Computed properties of Fe2Co2Ni3Pt (Fmmm)

This crystal was modelled from FeCoNi2 (P4/mmm) by replacing 25% of the Ni by Pt in an ordered pattern.

Structure relaxed by PBEsol in our DFT code. Also run on that structure: MVS (VASP). Relaxed separately: the machine-learned potential PET-OMat-S and r2SCAN (our DFT code).

Computing times, on virtual CPUs of a shared AMD EPYC server
Method | k-points | One run
PBEsol (our DFT code) | 11×11×11 | 2.1 min on 2 CPUs
r2SCAN (our DFT code) | 11×11×11 | 1.8 min on 2 CPUs
MVS (VASP) | 11×11×11 | not given
PET-OMat-S | n/a | under 1 s on 1 CPU
PBEsol+DMFT (w2dynamics) | 8×8×8 | not given
One run is the wall time to compute the 8-atom cell from scratch, at fixed geometry with those k-points, plus any analysis of its bands, orbitals and charges, which differs between methods. DMFT's k-points and times are for primitive cells, which can have fewer atoms, and one run covers its bands and all the iterations of its loop.

MVS is the meta-GGA “made very simple”, a forerunner of SCAN. The density of states is a broadened average over interpolated bands, and can be 20% or more from the value at the Fermi level itself. Bulk Fe2Co2Ni3Pt was computed with parallel spins. At its relaxed geometry under PBEsol, the lower of two antiparallel starts ends about 70 meV per magnetic atom higher, and no other order was tried.

The crystal is orthorhombic (Fmmm). Its primitive cell in POSCAR format:
Fe2Co2Ni3Pt
1.0
3.5256 -3.5394 0
3.5256 3.5394 0
-3.5256 0 3.6292
Fe Co Pt Ni
2 2 1 3
Direct
0 0 0
0.5 0.5 0
0 0.5 0
0.5 0 0
0.5 0 0.5
0 0.5 0.5
0 0 0.5
0.5 0.5 0.5

At 0 K, PBEsol finds no imaginary vibration at the zone centre. Its PBEsol energy of mixing from FeCoNi2 and FeCoPt2 in the P4/mmm structure is +5 meV/atom.

Property | PBEsol | PET-OMat-S | r2SCAN | MVS
Formation energy (eV/atom) | −0.078 | −0.096 | −0.150 | n/a
Spin moment per atom (μB) | 1.38 | n/a | 1.49 | 1.53
Volume per atom (Å³) | 11.32 | 11.76 | 11.65 | n/a
Bulk modulus (GPa) | 231 | 187 | 209 | n/a
Density of states within 0.4 eV of E_F (states/eV per atom) | 0.84 | n/a | 0.58 | 0.69
Shear modulus (GPa) | 119 | 96 | 94 | n/a

It has no band gap in PBEsol, and the states at the Fermi level are mainly Co d and Ni d. The force field EAM disagrees on the shear modulus, giving 59 GPa. Dynamical mean-field theory (PBEsol+DMFT in w2dynamics; U = 7.3 eV and J = 0.88 eV on Co d; U = 6.6 eV and J = 0.82 eV on Fe d; U = 8.5 eV and J = 0.93 eV on Ni d) describes the paramagnet at 600 K. Such results depend on U and J. The paramagnet is a bad metal, in which d electrons of Fe scatter too strongly to form quasiparticles, so it has no mass enhancement. It has unscreened d moments of up to 2.4 μB.